Relaxed structures: Cd2Hg3Zn2Te7

One point defect at a time was put into Cd2Hg3Zn2Te7: Zn vacancy (site 1 of 2); Te vacancy (site 2 of 7); Te vacancy (site 3 of 7). The perfect cell has 42 atoms. Its lattice was held, and the atoms relaxed.

Cd2Hg3Zn2Te7 (Cm), relaxed in r2SCAN:
{"group": "Cm", "cell": {"a": 7.876, "b": 4.547, "c": 26.251, "beta": 95.74}, "sites": [["Cd", "2a", 0.1426, 0, 0.4277], ["Cd", "2a", 0.2165, 0.5, 0.1495], ["Hg", "2a", 0.0004, 0, 0.0015], ["Hg", "2a", 0.0687, 0.5, 0.706], ["Hg", "2a", 0.2847, 0, 0.854], ["Te", "2a", 0.0326, 0.5, 0.5976], ["Te", "2a", 0.1064, 0, 0.3194], ["Te", "2a", 0.1804, 0.5, 0.0414], ["Te", "2a", 0.2487, 0, 0.7459], ["Te", "2a", 0.3223, 0.5, 0.4669], ["Te", "2a", 0.3961, 0, 0.1884], ["Te", "2a", 0.4646, 0.5, 0.8937], ["Zn", "2a", 0.3561, 0.5, 0.5683], ["Zn", "2a", 0.4299, 0, 0.2897]]}

Cd2Hg3Zn2Te7 (Cm), relaxed in PBEsol:
{"group": "Cm", "cell": {"a": 7.808, "b": 4.508, "c": 25.983, "beta": 95.75}, "sites": [["Cd", "2a", 0.1425, 0, 0.4275], ["Cd", "2a", 0.2166, 0.5, 0.1497], ["Hg", "2a", 0.0006, 0, 0.002], ["Hg", "2a", 0.0686, 0.5, 0.7058], ["Hg", "2a", 0.2847, 0, 0.8541], ["Te", "2a", 0.0325, 0.5, 0.5973], ["Te", "2a", 0.1064, 0, 0.3191], ["Te", "2a", 0.1804, 0.5, 0.0414], ["Te", "2a", 0.2487, 0, 0.746], ["Te", "2a", 0.3222, 0.5, 0.4665], ["Te", "2a", 0.3961, 0, 0.1883], ["Te", "2a", 0.4647, 0.5, 0.8938], ["Zn", "2a", 0.3561, 0.5, 0.5682], ["Zn", "2a", 0.43, 0, 0.2901]]}

A neutral Zn vacancy (site 1 of 2) in Cd2Hg3Zn2Te7 (Cm), 42-atom cell, relaxed in r2SCAN:
41
Lattice="0 -7.876 0 -6.8209 3.938 0 2.2736 -1.3127 -26.1191" pbc="T T T"
Hg 0 -5.248 -26.097
Hg -2.28 -1.309 -26.092
Hg 2.271 -1.314 -26.097
Te -2.276 -3.937 -25.037
Te -4.55 0.002 -25.027
Te -0.002 0.001 -25.037
Cd -2.275 -3.938 -22.189
Cd -4.549 0.001 -22.175
Cd -0.001 0.001 -22.189
Te -2.271 -6.561 -21.166
Te -4.548 -2.629 -21.166
Te -0.005 -2.623 -21.166
Zn -4.547 -2.625 -18.485
Zn 0.001 -2.626 -18.485
Zn -2.274 1.312 -18.485
Te 0.007 -5.247 -17.72
Te -2.279 -1.309 -17.72
Te -4.547 2.618 -17.72
Cd 0.09 -5.2 -14.84
Cd -2.36 -1.263 -14.84
Cd -4.546 2.522 -14.84
Te -2.272 -3.939 -13.926
Te 0.001 -0.001 -13.926
Te -4.545 -0.001 -13.658
Zn -2.273 -3.937 -11.218
Zn 0 -0.001 -11.218
Te -2.235 -6.541 -10.596
Te -4.547 -2.67 -10.596
Te -0.036 -2.605 -10.596
Hg -2.223 -6.536 -7.849
Hg -4.545 -2.682 -7.849
Hg -0.047 -2.598 -7.849
Te 0.036 -5.232 -6.688
Te -2.306 -1.294 -6.688
Te -4.546 2.585 -6.688
Hg 0 -5.25 -3.891
Hg -2.274 -1.312 -3.891
Hg -4.548 2.625 -3.891
Te -2.274 -3.938 -2.802
Te -4.548 0 -2.796
Te 0 0 -2.802

A neutral Zn vacancy (site 1 of 2) in Cd2Hg3Zn2Te7 (Cm), 42-atom cell, relaxed in PBEsol:
41
Lattice="0 -7.8078 0 -6.7617 3.9039 0 2.2539 -1.3013 -25.8524" pbc="T T T"
Hg 0 -5.203 -25.835
Hg -2.259 -1.298 -25.835
Hg 2.252 -1.302 -25.835
Te -2.256 -3.903 -24.784
Te -4.51 0.001 -24.774
Te -0.002 0.001 -24.784
Cd -2.256 -3.903 -21.962
Cd -0.002 0.001 -21.962
Cd -4.51 0.001 -21.948
Te -2.252 -6.503 -20.941
Te -4.509 -2.606 -20.941
Te -0.006 -2.599 -20.941
Zn -2.254 -6.505 -18.278
Zn -4.509 -2.603 -18.278
Zn -0.002 -2.602 -18.279
Te 0.009 -5.2 -17.519
Te -2.264 -1.296 -17.519
Te -4.508 2.592 -17.519
Cd 0.107 -5.144 -14.67
Cd -2.358 -1.241 -14.669
Cd -4.508 2.479 -14.67
Te -2.253 -3.905 -13.787
Te 0.001 0 -13.787
Te -4.507 -0.001 -13.425
Zn -2.253 -3.904 -11.099
Zn 0 -0.001 -11.099
Te -2.243 -6.501 -10.519
Te -4.507 -2.615 -10.519
Te -0.007 -2.598 -10.519
Hg -2.214 -6.486 -7.78
Hg -4.505 -2.648 -7.78
Hg -0.035 -2.583 -7.78
Te 0.03 -5.191 -6.643
Te -2.279 -1.287 -6.643
Te -4.505 2.569 -6.643
Hg 0 -5.205 -3.865
Hg -2.253 -1.302 -3.865
Hg -4.508 2.603 -3.865
Te -2.253 -3.904 -2.784
Te -4.507 0 -2.783
Te 0 -0.001 -2.784

A neutral Te vacancy (site 2 of 7) in Cd2Hg3Zn2Te7 (Cm), 42-atom cell, relaxed in r2SCAN:
41
Lattice="0 -7.876 0 -6.8209 3.938 0 2.2736 -1.3127 -26.1191" pbc="T T T"
Te -2.274 -3.869 -25.047
Te -4.607 -0.034 -25.047
Te 0.06 -0.035 -25.047
Cd -2.273 -3.933 -22.249
Cd -4.552 -0.003 -22.249
Cd 0.006 -0.003 -22.249
Te -4.547 -2.625 -21.18
Te 0 -2.626 -21.18
Te -2.273 1.312 -21.201
Zn -4.547 -2.624 -18.559
Zn -0.001 -2.626 -18.559
Zn -2.272 1.312 -18.575
Te -4.545 2.624 -17.753
Te -0.002 -5.252 -17.749
Te -2.273 -1.311 -17.749
Cd -0.002 -5.252 -14.941
Cd -2.274 -1.31 -14.941
Cd -4.545 2.624 -14.948
Te -2.276 -3.938 -13.876
Te -4.548 0.002 -13.876
Te 0.004 -0.002 -13.876
Zn -2.243 -3.92 -11.25
Zn -4.548 -0.036 -11.25
Zn -0.031 0.018 -11.25
Te -4.547 -2.645 -10.445
Te 0.017 -2.615 -10.445
Te -2.291 1.323 -10.447
Hg -0.465 -2.893 -7.707
Hg -4.547 -2.089 -7.707
Hg -1.809 1.044 -7.71
Te -0.001 -5.251 -6.312
Te -2.274 -1.312 -6.312
Hg -4.547 2.625 -6.19
Hg -0.001 -5.25 -2.903
Hg -2.274 -1.312 -2.903
Te -2.535 -4.088 -2.833
Te -4.548 0.301 -2.833
Te -6.561 3.788 -2.833
Hg -2.369 -3.993 -0.031
Hg -4.547 0.11 -0.031
Hg -6.726 3.883 -0.031

A neutral Te vacancy (site 2 of 7) in Cd2Hg3Zn2Te7 (Cm), 42-atom cell, relaxed in PBEsol:
41
Lattice="0 -7.8078 0 -6.7617 3.9039 0 2.2539 -1.3013 -25.8524" pbc="T T T"
Te -2.25 -3.865 -24.789
Te -4.539 -0.023 -24.789
Te 0.041 -0.024 -24.789
Cd -2.251 -3.898 -22.003
Cd -4.512 -0.006 -22.003
Cd 0.012 -0.007 -22.003
Te -4.504 -2.604 -20.958
Te 0.003 -2.605 -20.958
Te -2.25 1.299 -20.982
Zn -2.25 1.299 -18.36
Zn -4.505 -2.602 -18.341
Zn 0.001 -2.605 -18.341
Te 0 -5.208 -17.555
Te -2.252 -1.3 -17.555
Te -4.504 2.6 -17.559
Cd -0.003 -5.206 -14.764
Cd -2.255 -1.298 -14.764
Cd -4.506 2.602 -14.771
Te -2.258 -3.903 -13.716
Te -4.51 0.003 -13.716
Te 0.003 -0.002 -13.716
Zn -2.236 -3.889 -11.098
Zn -4.512 -0.023 -11.098
Zn -0.025 0.015 -11.098
Te -4.512 -2.617 -10.323
Te 0.01 -2.592 -10.323
Te -2.273 1.312 -10.325
Hg -0.422 -2.836 -7.597
Hg -4.517 -2.12 -7.597
Hg -1.849 1.067 -7.598
Hg -4.52 2.61 -6.738
Te -0.009 -5.2 -6.2
Te -2.262 -1.296 -6.2
Hg 0.004 -5.208 -2.944
Hg -2.249 -1.304 -2.944
Te -2.533 -4.07 -2.794
Te -4.503 0.325 -2.794
Te -6.472 3.737 -2.796
Hg -2.291 -3.93 -0.015
Hg -4.503 0.045 -0.015
Hg -6.716 3.878 -0.017

A neutral Te vacancy (site 3 of 7) in Cd2Hg3Zn2Te7 (Cm), 42-atom cell, relaxed in r2SCAN:
41
Lattice="0 -7.876 0 -6.8209 3.938 0 2.2736 -1.3127 -26.1191" pbc="T T T"
Hg -4.54 2.621 -26.106
Te -0.006 0.004 -25.057
Te -2.28 -3.923 -25.031
Te -4.563 -0.002 -25.031
Cd -2.297 -3.922 -22.227
Cd -4.573 0.012 -22.227
Cd -0.031 0.018 -22.246
Te -4.576 -2.615 -21.183
Te -0.024 -2.606 -21.183
Te -2.303 1.33 -21.176
Zn -4.585 -2.615 -18.555
Zn -0.028 -2.598 -18.555
Zn -2.314 1.336 -18.545
Te -0.036 -5.235 -17.758
Te -2.306 -1.289 -17.758
Te -4.591 2.651 -17.72
Cd 0.007 -5.235 -14.952
Cd -2.284 -1.326 -14.952
Cd -4.716 2.723 -14.895
Te -2.32 -3.955 -13.923
Te -4.556 0.049 -13.923
Te -0.117 0.067 -13.75
Zn -2.264 -3.127 -11.476
Zn -5.245 -0.413 -11.476
Zn 0.294 -0.17 -11.134
Te -0.005 -2.683 -10.283
Te -4.5 -2.592 -10.283
Hg -1.336 0.772 -9.243
Hg -4.549 -2.657 -6.877
Hg 0.027 -2.608 -6.877
Te -0.227 -5.386 -6.664
Te -2.27 -1.048 -6.664
Te -4.257 2.458 -6.749
Hg -4.435 2.561 -3.954
Hg -0.078 -5.324 -3.84
Hg -2.249 -1.208 -3.84
Te -2.276 -3.886 -2.802
Te 0.094 -0.054 -2.788
Te -4.594 -0.024 -2.802
Hg -2.293 -3.931 -0.005
Hg -4.563 0.013 -0.005

A neutral Te vacancy (site 3 of 7) in Cd2Hg3Zn2Te7 (Cm), 42-atom cell, relaxed in PBEsol:
41
Lattice="0 -7.8078 0 -6.7617 3.9039 0 2.2539 -1.3013 -25.8524" pbc="T T T"
Hg -0.017 -5.196 -25.849
Hg -2.27 -1.291 -25.849
Hg -4.496 2.596 -25.829
Te -2.259 -3.889 -24.782
Te -4.523 -0.003 -24.782
Te -0.006 0.003 -24.811
Cd -2.282 -3.884 -21.993
Cd -4.539 0.015 -21.993
Cd -0.036 0.021 -22.016
Te -4.542 -2.59 -20.968
Te -0.028 -2.579 -20.968
Te -2.289 1.321 -20.962
Zn -4.551 -2.588 -18.347
Zn -0.034 -2.573 -18.347
Zn -2.303 1.33 -18.338
Te -0.043 -5.186 -17.576
Te -2.292 -1.274 -17.576
Te -4.558 2.632 -17.533
Cd 0.005 -5.192 -14.793
Cd -2.263 -1.313 -14.793
Cd -4.68 2.702 -14.731
Te -2.301 -3.92 -13.782
Te -4.517 0.049 -13.782
Te -0.121 0.07 -13.596
Zn -2.235 -3.106 -11.347
Zn -5.189 -0.416 -11.347
Zn 0.244 -0.141 -10.992
Te 0.007 -2.656 -10.152
Te -4.458 -2.582 -10.152
Hg -1.26 0.727 -9.029
Hg -4.499 -2.635 -6.937
Hg 0.033 -2.594 -6.937
Te -4.197 2.423 -6.701
Te -0.238 -5.351 -6.608
Te -2.247 -1.022 -6.608
Hg -4.443 2.565 -3.93
Hg -0.035 -5.254 -3.798
Hg -2.229 -1.247 -3.798
Te -2.261 -3.877 -2.784
Te -4.535 -0.007 -2.784
Te 0.077 -0.044 -2.768
